Relaxed structures from a DFT study of P on O's site in BeO (P63mc)

They can include metastable forms and reference structures, such as a clean host or a free molecule. Learned potentials proposed many of the starting structures, and made any amorphous part.

A periodic cell (Be112O111P, charge +1), relaxed in r2SCAN:
224
Lattice="-1.3454 11.6517 -4.3705 -9.4179 6.991 4.3705 9.4179 -2.3303 8.741" pbc="T T T"
O -1.345 8.555 -2.724
O -2.747 10.844 -2.741
O 0.049 10.844 -2.742
O -4.186 13.219 -2.735
Be -1.348 10.121 -2.201
Be -2.941 12.375 -2.213
O -1.35 10.117 -0.552
O -2.713 12.447 -0.568
O -1.333 5.408 -0.515
O -2.686 7.776 -0.538
O -0.003 7.768 -0.532
O -4.045 10.105 -0.54
O 1.348 10.103 -0.541
O -5.403 12.433 -0.529
O -6.73 14.755 -0.535
O -0.003 2.875 -0.107
Be -2.695 6.229 0.007
Be -0.002 6.219 0.021
Be -4.033 8.553 -0.005
Be -1.345 8.561 -0.006
Be 1.341 8.552 0
Be -5.38 10.885 0.002
Be -2.694 10.888 -0.015
Be -0.003 10.885 -0.016
Be -6.736 13.213 0.01
Be -4.054 13.223 0.003
Be -8.07 15.527 -0.001
Be -9.396 17.832 -0.021
Be -1.397 3.894 0.108
P 0 1.759 1.457
O -5.387 6.224 1.645
O -6.701 8.557 1.62
O -4.036 8.571 1.643
O -1.349 8.575 1.647
O 1.344 8.57 1.65
O 4.037 8.562 1.645
O -2.698 10.893 1.637
O -0.008 10.896 1.634
O 2.678 10.889 1.645
O -4.046 13.212 1.648
O -1.351 13.216 1.626
O -8.066 15.521 1.649
O -4.06 3.902 1.656
O -1.422 4.033 1.724
O 1.416 4.031 1.723
O -2.717 6.272 1.654
O -0.003 6.263 1.671
O 2.712 6.267 1.656
O -8.076 10.872 1.655
O -5.394 10.883 1.655
O -9.421 13.202 1.66
O -6.739 13.199 1.662
O -5.391 15.538 1.653
Be 1.588 0.723 2.157
Be -2.721 3.135 2.213
Be 2.717 3.134 2.213
Be -4.044 5.455 2.187
Be -1.386 5.546 2.22
Be 1.38 5.544 2.221
Be 4.041 5.453 2.19
Be -5.356 7.773 2.175
Be -2.697 7.81 2.184
Be -0.003 7.811 2.189
Be 2.693 7.803 2.186
Be -6.719 10.097 2.196
Be -4.038 10.118 2.181
Be -1.351 10.123 2.175
Be 1.331 10.119 2.177
Be 4.005 10.107 2.175
Be -8.082 12.438 2.207
Be -5.387 12.433 2.191
Be -2.695 12.441 2.174
Be -0.007 12.443 2.172
Be -9.421 14.766 2.188
Be -6.73 14.754 2.189
Be -4.053 14.761 2.189
Be -8.047 17.063 2.18
Be -0.003 3.461 2.385
O -7.99 7.694 3.707
O 1.358 0.793 3.802
O 4.05 0.784 3.838
O 5.386 3.116 3.841
O -6.709 5.417 3.821
O -4.03 5.445 3.837
O 4.03 5.444 3.841
O -5.356 7.769 3.819
O -2.687 7.792 3.838
O -0.005 7.795 3.845
O 2.682 7.788 3.839
O 5.36 7.752 3.822
O -4.04 10.109 3.833
O -1.355 10.114 3.83
O 1.33 10.112 3.83
O 4.006 10.101 3.82
O -5.391 12.429 3.841
O -2.697 12.437 3.827
O -0.005 12.437 3.825
O -6.736 14.759 3.837
O -4.05 14.757 3.831
O -2.698 3.123 3.853
O 2.694 3.123 3.854
O -0.003 3.214 3.948
O -1.355 5.489 3.869
O 1.349 5.488 3.87
O -6.74 10.095 3.851
O -8.09 12.397 3.855
Be -0.004 1.592 4.338
Be -2.699 15.511 4.342
Be 4.033 -0.77 4.367
Be 2.7 1.569 4.371
Be 5.378 1.567 4.379
Be -4.047 3.892 4.376
Be -1.378 3.934 4.422
Be 1.372 3.934 4.421
Be 4.043 3.894 4.378
Be -5.372 6.213 4.363
Be -2.701 6.244 4.383
Be 2.698 6.24 4.383
Be 5.375 6.21 4.369
Be -0.003 6.25 4.392
Be -6.687 8.537 4.355
Be 4.024 8.549 4.364
Be 6.702 8.513 4.351
Be -4.024 8.559 4.369
Be -1.346 8.566 4.371
Be 1.337 8.564 4.37
Be -5.373 10.882 4.381
Be -2.695 10.888 4.364
Be -0.012 10.886 4.361
Be 2.668 10.882 4.366
Be 5.337 10.868 4.356
Be -6.727 13.215 4.379
Be -4.042 13.206 4.366
Be -1.35 13.203 4.359
Be -5.39 15.539 4.367
Be -8.025 10.882 4.478
O 6.697 -0.761 5.994
O 2.69 1.563 6.016
O 5.387 1.561 6.032
O 4.043 3.886 6.026
O 6.736 3.883 6.032
O -5.363 6.213 6.016
O -2.69 6.227 6.034
O 2.693 6.222 6.034
O 5.374 6.202 6.019
O 4.011 8.545 6.018
O -6.584 8.556 6.004
O -3.991 8.558 6.02
O -1.334 8.554 6.033
O 1.332 8.551 6.032
O -5.364 10.894 6.028
O -2.688 10.884 6.017
O -0.017 10.882 6.016
O 2.639 10.879 6.018
O -4.035 13.205 6.015
O -1.35 13.201 6.012
O 1.336 13.2 6.014
O -2.701 15.506 5.98
O -1.365 3.904 6.051
O 1.357 3.905 6.052
O -0.002 6.229 6.05
Be -0.004 3.114 6.542
Be 2.682 7.772 6.549
Be -4.053 14.745 6.544
Be -1.348 14.743 6.535
Be 4.03 0.785 6.554
Be 6.713 0.778 6.571
Be 2.7 3.111 6.558
Be 5.386 3.115 6.564
Be 8.076 3.119 6.578
Be -4.034 5.436 6.554
Be -1.355 5.449 6.563
Be 1.352 5.45 6.561
Be 4.038 5.434 6.557
Be 6.73 5.445 6.554
Be 5.35 7.743 6.55
Be -5.302 7.769 6.556
Be -2.676 7.779 6.553
Be -0.001 7.779 6.556
Be -4.024 10.111 6.557
Be -1.351 10.113 6.55
Be 1.315 10.11 6.551
Be 3.951 10.099 6.558
Be -2.693 12.431 6.554
Be -0.008 12.43 6.553
Be 2.675 12.431 6.555
O 7.986 -1.625 8.078
O 4.034 0.782 8.204
O 6.736 0.774 8.225
O -0.003 3.103 8.189
O 2.699 3.106 8.2
O 5.387 3.111 8.214
O -4.04 5.44 8.201
O -1.349 5.441 8.223
O 1.345 5.441 8.221
O 4.038 5.44 8.204
O -2.693 7.78 8.206
O 2.69 7.779 8.201
O -1.351 10.104 8.208
O 1.335 10.103 8.209
O -2.693 12.431 8.207
O -0.003 12.427 8.207
O -1.348 14.76 8.192
O -0.003 7.763 8.264
Be 2.686 1.554 8.734
Be 1.348 3.859 8.712
Be 4.039 3.887 8.739
Be -2.714 6.227 8.724
Be -0.002 6.178 8.687
Be 2.71 6.227 8.721
Be -1.383 8.571 8.71
Be 1.378 8.57 8.707
Be -2.694 10.886 8.748
Be -0.007 10.883 8.746
Be -1.347 13.205 8.739
Be 5.368 1.561 8.75
O 1.35 3.855 10.35
O -1.347 8.543 10.399
O -0.003 6.204 10.473
Be -0.002 7.781 10.52
Be -1.46 5.372 10.836
Be 1.454 5.373 10.835
Be 2.701 3.088 10.914
Be -0.002 6.042 12.437

A periodic cell (Be112O111P, charge +3, atomic moments summing to 1.3 μB), relaxed in r2SCAN:
224
Lattice="-1.3454 11.6517 -4.3705 -9.4179 6.991 4.3705 9.4179 -2.3303 8.741" pbc="T T T"
O -1.342 8.537 -2.712
O -2.71 10.825 -2.726
O 0.057 10.798 -2.658
O -4.043 13.19 -2.729
Be -1.349 10.047 -2.134
Be -2.974 12.238 -2.09
O -0.014 3.165 -0.633
O -2.682 12.417 -0.556
O -1.348 5.447 -0.535
O -2.691 7.768 -0.527
O 0.006 7.766 -0.527
O -4.032 10.095 -0.532
O -1.341 10.087 -0.512
O 1.362 10.081 -0.513
O -5.372 12.432 -0.54
O -6.722 14.765 -0.536
Be -1.367 3.911 -0.022
Be -2.696 6.22 0.002
Be 0.003 6.222 0
Be -4.023 8.538 0.014
Be -1.343 8.523 0.019
Be 1.357 8.521 0.021
Be -2.683 10.842 0.033
Be -5.368 10.886 0.007
Be 2.706 10.859 0.026
Be -6.724 13.213 -0.001
Be -4.048 13.22 0.018
Be -1.329 13.192 0.002
Be -8.066 15.514 0.001
Be 0.008 10.817 0.069
Be -9.426 17.743 0.076
P 0.264 1.404 1.231
O -1.335 3.9 1.645
O 1.379 3.922 1.648
O -6.716 8.557 1.638
O -8.047 10.902 1.624
O -9.414 13.206 1.65
O -6.708 13.203 1.647
O -4.027 13.197 1.646
O -1.34 13.198 1.633
O -5.368 15.529 1.649
O -4.024 3.883 1.655
O -5.387 6.218 1.663
O -2.698 6.222 1.655
O 0.004 6.217 1.66
O 2.708 6.227 1.655
O -4.043 8.543 1.664
O -1.347 8.541 1.662
O 1.348 8.542 1.664
O 4.04 8.544 1.652
O -5.379 10.87 1.656
O -2.69 10.868 1.658
O 0.001 10.863 1.679
O 2.685 10.874 1.663
O -8.051 15.505 1.652
Be -2.695 3.111 2.195
Be 2.734 3.133 2.237
Be -4.035 5.437 2.192
Be 4.046 5.438 2.192
Be -1.365 5.493 2.191
Be 1.378 5.508 2.195
Be -5.374 7.76 2.193
Be -2.692 7.774 2.195
Be 0.001 7.777 2.197
Be 2.695 7.777 2.192
Be -6.716 10.113 2.181
Be -4.034 10.096 2.197
Be -1.346 10.089 2.208
Be 1.347 10.091 2.207
Be 4.006 10.092 2.185
Be -5.372 12.424 2.189
Be -2.687 12.42 2.191
Be 0.007 12.422 2.2
Be -8.054 12.465 2.177
Be -9.412 14.748 2.195
Be -6.701 14.739 2.189
Be -4.034 14.747 2.184
Be -7.992 16.992 2.226
Be 0.023 3.449 2.285
Be 1.775 0.526 2.436
O -2.682 3.107 3.834
O 0.016 3.107 3.821
O 5.388 3.108 3.841
O -4.043 5.443 3.844
O -1.341 5.436 3.84
O 1.351 5.436 3.847
O 4.036 5.435 3.843
O -2.693 7.766 3.843
O 0.002 7.762 3.847
O 2.693 7.764 3.845
O 5.377 7.759 3.829
O -6.736 10.09 3.848
O -4.039 10.095 3.845
O -1.346 10.093 3.845
O 1.346 10.094 3.847
O 4.028 10.096 3.834
O -8.063 12.438 3.83
O -5.378 12.421 3.838
O -2.688 12.423 3.835
O 0.002 12.426 3.841
O -4.036 14.749 3.828
O -6.718 14.753 3.838
O 1.398 0.744 3.907
O 4.057 0.767 3.858
O 2.7 3.107 3.863
O -6.747 5.464 3.852
O -5.415 7.773 3.853
O -8.296 7.898 4.251
Be 6.703 8.51 4.345
Be -8.055 10.915 4.347
Be 5.348 10.883 4.347
Be -2.699 15.503 4.34
Be 2.742 1.57 4.438
Be 5.397 1.563 4.384
Be -4.038 3.887 4.372
Be -1.363 3.892 4.387
Be 1.377 3.896 4.403
Be 4.056 3.89 4.386
Be -5.377 6.212 4.386
Be -2.693 6.219 4.374
Be 0.003 6.221 4.378
Be 2.7 6.218 4.38
Be 5.38 6.202 4.368
Be -1.34 8.546 4.374
Be 1.346 8.545 4.374
Be 4.029 8.541 4.365
Be -6.626 8.613 4.446
Be -4.013 8.552 4.374
Be -5.36 10.89 4.381
Be -2.684 10.872 4.376
Be 0.001 10.871 4.376
Be 2.681 10.874 4.374
Be -6.711 13.212 4.372
Be -4.032 13.196 4.368
Be -1.346 13.181 4.375
Be 1.351 13.191 4.38
Be -5.379 15.526 4.37
O 6.698 -0.77 5.992
O 2.704 1.556 6.048
O 5.384 1.556 6.029
O -1.338 3.877 6.019
O 1.352 3.888 6.047
O 4.041 3.878 6.03
O 6.724 3.89 6.022
O -5.363 6.204 6.04
O -2.678 6.209 6.024
O 0.01 6.209 6.049
O 2.684 6.205 6.047
O 5.374 6.195 6.02
O -4 8.543 6.022
O -1.331 8.545 6.025
O 1.348 8.549 6.027
O 4.036 8.539 6.022
O -5.373 10.872 6.032
O -2.687 10.878 6.023
O 0.001 10.881 6.023
O 2.684 10.88 6.022
O -4.036 13.194 6.02
O -1.344 13.206 6.027
O 1.348 13.211 6.032
O -2.7 15.502 5.991
O -6.634 8.532 6.083
Be 6.712 0.789 6.547
Be -0.001 3.091 6.546
Be -1.347 5.428 6.542
Be 1.349 5.436 6.544
Be 0.007 7.785 6.54
Be 2.685 7.773 6.543
Be -1.341 10.108 6.55
Be -4.058 14.726 6.546
Be -1.351 14.739 6.55
Be 4.044 0.773 6.576
Be 2.71 3.102 6.569
Be 5.386 3.109 6.565
Be 8.062 3.14 6.552
Be -4.01 5.419 6.56
Be 4.04 5.419 6.555
Be 6.724 5.428 6.564
Be -5.258 7.747 6.596
Be 5.337 7.705 6.564
Be -2.66 7.768 6.552
Be -4.015 10.103 6.564
Be 1.336 10.109 6.552
Be 3.98 10.091 6.555
Be -2.689 12.423 6.558
Be 0.002 12.426 6.558
Be 2.693 12.433 6.557
O 8.016 -1.569 8.107
O 4.04 0.774 8.218
O 6.731 0.776 8.204
O -0.004 3.088 8.191
O 2.696 3.101 8.211
O 5.381 3.108 8.216
O -4.033 5.428 8.205
O -1.35 5.435 8.215
O 4.046 5.435 8.207
O -2.686 7.772 8.201
O 0.001 7.776 8.216
O 2.704 7.781 8.195
O -1.342 10.109 8.199
O 1.352 10.108 8.201
O -2.69 12.431 8.21
O 0.001 12.436 8.213
O -1.343 14.772 8.216
O 1.334 5.444 8.333
Be -0.057 6.25 8.629
Be 5.375 1.558 8.747
Be 1.341 3.792 8.698
Be 4.043 3.878 8.75
Be -2.718 6.225 8.716
Be 2.768 6.261 8.695
Be -1.363 8.574 8.713
Be 1.367 8.571 8.713
Be -2.687 10.879 8.741
Be 0.003 10.879 8.736
Be -1.351 13.18 8.748
Be 1.38 5.419 10.273
O 1.341 3.871 10.38
O -1.365 8.572 10.362
O -0.001 6.217 10.502
Be -1.496 5.346 10.82
Be 0.003 7.948 10.821
Be 2.701 3.102 10.932
Be -0.095 6.27 12.13

A periodic cell (Be112O111P, atomic moments summing to 0.7 μB), relaxed in r2SCAN:
224
Lattice="-1.3454 11.6517 -4.3705 -9.4179 6.991 4.3705 9.4179 -2.3303 8.741" pbc="T T T"
O -1.348 8.538 -2.718
O -2.728 10.842 -2.711
O 0.078 10.762 -2.715
O -4.108 13.194 -2.71
Be -1.329 10.093 -2.178
Be -2.964 12.294 -2.027
O -0.002 3.177 -0.657
O -1.35 5.454 -0.543
O -2.693 7.773 -0.537
O 0.003 7.771 -0.535
O -4.045 10.087 -0.53
O -1.342 10.099 -0.523
O 1.367 10.074 -0.523
O -5.397 12.424 -0.528
O -2.75 12.395 -0.454
O -6.723 14.752 -0.536
Be 0.011 1.558 -0.345
Be -1.34 3.898 -0.012
Be -2.693 6.223 -0.003
Be -0.001 6.221 -0.003
Be -4.04 8.538 0.001
Be -1.344 8.543 0.001
Be 1.357 8.532 0.007
Be -2.694 10.844 0.042
Be 0.019 10.841 0.044
Be -5.388 10.871 0.004
Be 2.702 10.866 0.007
Be -6.736 13.203 0.002
Be -4.066 13.215 0.045
Be -8.066 15.526 -0.003
P 0.041 1.564 1.598
O -5.384 6.215 1.646
O -2.713 6.253 1.649
O -6.708 8.552 1.617
O -8.057 10.885 1.617
O -9.42 13.201 1.646
O -1.342 13.201 1.642
O -8.05 15.492 1.649
O -4.045 3.889 1.654
O 1.345 3.937 1.658
O -1.408 4.002 1.658
O -0.002 6.239 1.655
O 2.699 6.228 1.653
O -1.346 8.549 1.654
O 1.353 8.546 1.657
O 4.042 8.548 1.651
O -4.04 8.552 1.65
O -5.381 10.874 1.654
O -2.692 10.862 1.674
O 0.003 10.857 1.679
O 2.694 10.874 1.656
O -6.723 13.194 1.651
O -4.045 13.206 1.675
O -5.377 15.528 1.653
Be -2.697 3.122 2.193
Be 2.68 3.092 2.193
Be -4.041 5.445 2.184
Be 4.035 5.432 2.185
Be -1.38 5.512 2.19
Be 1.358 5.479 2.19
Be -5.378 7.767 2.18
Be -2.699 7.788 2.187
Be 0.003 7.783 2.189
Be 2.699 7.775 2.188
Be -6.729 10.096 2.176
Be -4.043 10.096 2.197
Be -1.345 10.093 2.204
Be 1.353 10.096 2.197
Be 4.038 10.099 2.183
Be -8.072 12.43 2.18
Be -5.385 12.42 2.198
Be -2.686 12.427 2.187
Be 0.003 12.426 2.184
Be -6.714 14.738 2.188
Be -9.415 14.751 2.183
Be -4.04 14.757 2.201
Be -8.023 17.02 2.191
Be 1.563 0.585 2.305
Be -0.079 3.386 2.315
O -8.01 7.729 3.709
O 4.061 0.768 3.844
O -2.691 3.107 3.848
O 2.686 3.098 3.845
O 5.382 3.106 3.837
O -6.714 5.422 3.826
O -4.031 5.437 3.836
O 4.035 5.434 3.835
O -1.353 5.464 3.847
O 1.351 5.455 3.843
O -5.368 7.762 3.831
O -2.689 7.777 3.838
O 0.002 7.776 3.839
O 2.694 7.771 3.837
O 5.379 7.761 3.833
O -6.738 10.09 3.836
O -4.043 10.099 3.844
O -1.348 10.098 3.847
O 1.347 10.098 3.842
O 4.032 10.098 3.834
O -8.071 12.438 3.832
O -5.385 12.421 3.844
O -2.69 12.426 3.838
O 0.001 12.428 3.837
O -6.717 14.75 3.838
O -4.039 14.751 3.841
O 1.417 0.726 3.927
O -0.009 3.186 3.924
Be 0.013 1.555 4.333
Be 2.722 1.547 4.407
Be 5.393 1.553 4.373
Be -4.038 3.885 4.372
Be -1.368 3.913 4.415
Be 1.36 3.904 4.403
Be 4.036 3.88 4.368
Be -8.054 6.211 4.358
Be -5.376 6.208 4.367
Be -2.695 6.227 4.375
Be 0.001 6.225 4.377
Be 2.696 6.22 4.371
Be 5.381 6.21 4.365
Be -6.725 8.524 4.355
Be -4.033 8.546 4.37
Be -1.344 8.548 4.374
Be 1.348 8.547 4.371
Be 4.037 8.545 4.366
Be 6.724 8.552 4.352
Be -8.088 10.879 4.354
Be -5.393 10.868 4.378
Be -2.695 10.875 4.374
Be -0.001 10.877 4.37
Be 2.69 10.874 4.371
Be -6.726 13.203 4.373
Be -4.037 13.198 4.373
Be -1.345 13.203 4.368
Be 1.348 13.201 4.369
Be -5.377 15.532 4.373
Be -2.689 15.525 4.354
O 6.715 -0.769 5.994
O 2.706 1.554 6.045
O 5.387 1.553 6.024
O -1.356 3.89 6.045
O 1.359 3.889 6.04
O 4.039 3.877 6.019
O 6.725 3.885 6.017
O -5.357 6.197 6.024
O -2.686 6.216 6.024
O 0.003 6.214 6.024
O 2.694 6.212 6.02
O 5.373 6.199 6.017
O -6.653 8.515 6.027
O -4.012 8.545 6.019
O -1.339 8.547 6.021
O 1.343 8.544 6.019
O 4.026 8.538 6.023
O -5.389 10.869 6.027
O -2.695 10.877 6.022
O -0.008 10.878 6.019
O 2.666 10.875 6.021
O -4.038 13.199 6.022
O -1.347 13.203 6.02
O 1.344 13.201 6.018
O -2.691 15.518 5.994
Be 6.732 0.778 6.547
Be 0.003 3.102 6.547
Be 8.068 3.112 6.548
Be 2.684 7.763 6.549
Be -1.344 14.757 6.545
Be 4.046 0.775 6.566
Be 2.7 3.104 6.565
Be 5.385 3.105 6.555
Be -4.022 5.427 6.556
Be -1.344 5.442 6.56
Be 1.35 5.439 6.558
Be 4.034 5.424 6.551
Be 6.727 5.434 6.553
Be 5.352 7.725 6.558
Be -5.326 7.755 6.56
Be -2.679 7.77 6.552
Be 0.001 7.769 6.551
Be -4.037 10.098 6.557
Be -1.349 10.103 6.551
Be 1.328 10.1 6.551
Be 3.975 10.094 6.559
Be -2.691 12.428 6.556
Be -0.003 12.43 6.554
Be 2.686 12.431 6.555
Be -4.035 14.752 6.551
O 8.025 -1.582 8.099
O 4.043 0.774 8.214
O 6.735 0.775 8.207
O 0.001 3.1 8.194
O 2.698 3.102 8.207
O 5.385 3.107 8.206
O -4.03 5.43 8.204
O -1.343 5.437 8.204
O 1.349 5.437 8.202
O 4.04 5.43 8.198
O -2.686 7.769 8.196
O 0.001 7.771 8.197
O 2.692 7.767 8.193
O -1.348 10.104 8.198
O 1.339 10.103 8.198
O -2.69 12.43 8.206
O -0.001 12.43 8.206
O -1.343 14.765 8.207
Be 6.732 -0.783 8.726
Be 5.387 1.554 8.744
Be 1.347 3.872 8.721
Be 4.038 3.88 8.739
Be -2.692 6.217 8.726
Be 0.003 6.215 8.724
Be 2.7 6.216 8.722
Be 1.351 8.55 8.721
Be -1.35 8.552 8.721
Be -2.692 10.878 8.738
Be -0.004 10.877 8.737
Be -1.344 13.209 8.742
O 1.348 3.862 10.358
O 0.003 6.214 10.369
O -1.358 8.557 10.358
Be 2.693 3.1 10.918
Be -1.373 5.419 10.856
Be 1.383 5.414 10.85
Be 0.001 7.807 10.852

A periodic cell (Be112O111P, charge +2, atomic moments summing to 0.7 μB), relaxed in r2SCAN:
224
Lattice="-1.3454 11.6517 -4.3705 -9.4179 6.991 4.3705 9.4179 -2.3303 8.741" pbc="T T T"
O -1.343 8.543 -2.725
O 0.044 10.82 -2.745
O -2.715 10.858 -2.734
O -4.096 13.217 -2.73
Be -1.337 10.088 -2.192
Be -2.966 12.295 -2.117
O -2.703 12.442 -0.559
O -1.332 5.409 -0.519
O -2.684 7.772 -0.539
O 0.001 7.761 -0.532
O -4.035 10.103 -0.542
O -1.347 10.105 -0.547
O 1.343 10.1 -0.54
O -5.387 12.433 -0.536
O -6.726 14.754 -0.536
O 0.004 2.832 -0.088
Be -2.7 6.232 0.004
Be -0.001 6.219 0.022
Be -4.029 8.546 -0.005
Be -1.341 8.547 -0.001
Be 1.343 8.545 0.003
Be -5.369 10.882 0.002
Be -2.686 10.866 0.008
Be -0.006 10.869 -0.005
Be -6.728 13.216 0.009
Be -4.058 13.229 0.02
Be -8.07 15.521 -0.003
Be -5.396 15.546 0.009
Be -9.397 17.824 -0.032
Be -1.431 3.924 0.101
P 0.025 1.836 1.366
O -5.384 6.219 1.646
O -6.691 8.556 1.614
O -4.03 8.568 1.642
O -1.346 8.57 1.65
O 4.038 8.555 1.649
O -8.063 10.874 1.643
O -2.695 10.889 1.643
O -0.005 10.893 1.635
O 2.679 10.883 1.645
O -1.349 13.215 1.627
O -8.064 15.512 1.648
O -4.055 3.894 1.654
O -1.435 4.041 1.719
O 1.392 3.995 1.722
O -2.717 6.273 1.653
O -0.003 6.256 1.674
O 2.706 6.25 1.657
O 1.347 8.564 1.653
O -5.386 10.881 1.652
O -9.418 13.196 1.657
O -6.733 13.194 1.661
O -4.041 13.209 1.651
O -5.389 15.534 1.655
Be 1.584 0.632 2.188
Be -2.728 3.149 2.225
Be 2.717 3.131 2.224
Be 4.04 5.445 2.19
Be -4.042 5.453 2.188
Be 1.373 5.538 2.227
Be -1.393 5.561 2.226
Be -5.344 7.769 2.172
Be -2.694 7.81 2.189
Be 0 7.809 2.195
Be 2.693 7.795 2.189
Be -6.711 10.098 2.186
Be -4.035 10.112 2.185
Be -1.347 10.117 2.182
Be 1.334 10.113 2.181
Be 4.001 10.1 2.175
Be -8.078 12.436 2.2
Be -5.384 12.43 2.193
Be -2.691 12.437 2.181
Be -0.005 12.438 2.176
Be -6.727 14.748 2.19
Be -9.416 14.756 2.187
Be -4.052 14.759 2.195
Be -8.038 17.04 2.182
Be -0.061 3.49 2.402
O -7.988 7.693 3.697
O 1.344 0.79 3.787
O 4.037 0.782 3.832
O 5.384 3.112 3.839
O -6.711 5.413 3.819
O -4.032 5.444 3.838
O 4.033 5.441 3.839
O -5.361 7.768 3.821
O -2.687 7.79 3.843
O 2.69 7.785 3.842
O 5.375 7.755 3.827
O -6.742 10.092 3.846
O -4.041 10.107 3.834
O -1.349 10.11 3.833
O 1.34 10.109 3.833
O 4.024 10.102 3.825
O -5.39 12.424 3.841
O -2.695 12.434 3.828
O -0.002 12.431 3.824
O -6.734 14.753 3.839
O -4.048 14.754 3.834
O -2.696 3.122 3.857
O 2.691 3.119 3.853
O -0.011 3.2 3.942
O -1.353 5.484 3.874
O 1.349 5.478 3.871
O 0.001 7.791 3.851
O -8.089 12.391 3.855
Be -6.69 8.53 4.338
Be 6.72 8.513 4.345
Be 5.351 10.868 4.346
Be -2.699 15.503 4.343
Be 4.029 -0.775 4.367
Be -0.001 1.589 4.354
Be 2.699 1.57 4.372
Be 5.371 1.565 4.376
Be -1.383 3.934 4.435
Be 1.372 3.928 4.423
Be 4.046 3.893 4.379
Be -5.374 6.209 4.361
Be -2.703 6.243 4.385
Be -0.001 6.248 4.396
Be 2.703 6.237 4.383
Be 5.381 6.206 4.366
Be 4.034 8.546 4.362
Be -4.025 8.557 4.367
Be -1.344 8.564 4.372
Be 1.344 8.561 4.372
Be -5.368 10.88 4.379
Be -2.692 10.883 4.365
Be -0.005 10.882 4.363
Be 2.677 10.881 4.363
Be -6.72 13.214 4.38
Be -4.04 13.201 4.369
Be -1.347 13.196 4.36
Be 1.343 13.199 4.362
Be -5.389 15.533 4.369
Be -7.997 10.902 4.467
O 6.697 -0.767 5.995
O 2.687 1.557 6.011
O 5.383 1.556 6.028
O 4.043 3.882 6.024
O 6.735 3.879 6.029
O -5.373 6.212 6.016
O -2.695 6.223 6.035
O 2.698 6.219 6.033
O 5.381 6.203 6.017
O -6.657 8.547 6.001
O -1.333 8.549 6.04
O 1.34 8.548 6.04
O 4.032 8.549 6.018
O -4.014 8.554 6.019
O -5.377 10.881 6.028
O -2.691 10.879 6.016
O -0.008 10.88 6.015
O 2.667 10.876 6.016
O -4.037 13.199 6.017
O -1.349 13.198 6.011
O 1.342 13.193 6.012
O -2.699 15.505 5.986
O -1.363 3.902 6.056
O 1.36 3.901 6.05
O 0.001 6.231 6.06
Be 0 3.113 6.548
Be -2.686 7.776 6.547
Be 0.002 7.782 6.549
Be 2.694 7.769 6.545
Be -1.348 10.114 6.545
Be 1.326 10.112 6.548
Be -4.053 14.735 6.546
Be -1.344 14.734 6.532
Be 4.029 0.78 6.551
Be 6.71 0.778 6.561
Be 2.703 3.105 6.557
Be 5.385 3.111 6.561
Be 8.076 3.117 6.569
Be -4.038 5.432 6.554
Be -1.358 5.448 6.561
Be 1.359 5.445 6.557
Be 4.043 5.428 6.553
Be 6.733 5.436 6.553
Be 5.354 7.727 6.551
Be -5.32 7.763 6.555
Be -4.026 10.107 6.557
Be 3.969 10.097 6.556
Be -2.692 12.425 6.552
Be -0.005 12.426 6.55
Be 2.678 12.429 6.555
O 8.017 -1.611 8.102
O 4.036 0.778 8.201
O 6.74 0.773 8.221
O -0.002 3.099 8.191
O 2.702 3.1 8.198
O 5.389 3.106 8.212
O -4.046 5.435 8.202
O -1.35 5.437 8.227
O 1.35 5.436 8.224
O 4.045 5.435 8.198
O -2.703 7.773 8.199
O 2.702 7.775 8.197
O -1.349 10.104 8.201
O 1.346 10.105 8.204
O -2.691 12.428 8.204
O -0.001 12.422 8.204
O -1.343 14.755 8.188
O 0 7.756 8.308
Be 5.361 1.559 8.746
Be 1.353 3.847 8.707
Be 4.041 3.882 8.737
Be -2.723 6.222 8.719
Be 0.001 6.159 8.65
Be 2.724 6.222 8.714
Be -1.408 8.581 8.7
Be 1.406 8.581 8.699
Be -2.695 10.885 8.745
Be -0.003 10.88 8.742
Be -1.344 13.195 8.736
O 1.356 3.846 10.345
Be -0.001 7.796 10.37
O -1.357 8.544 10.386
O 0.001 6.209 10.516
Be 1.495 5.349 10.824
Be -1.48 5.359 10.836
Be 2.709 3.076 10.912
Be 0.021 6.076 12.243
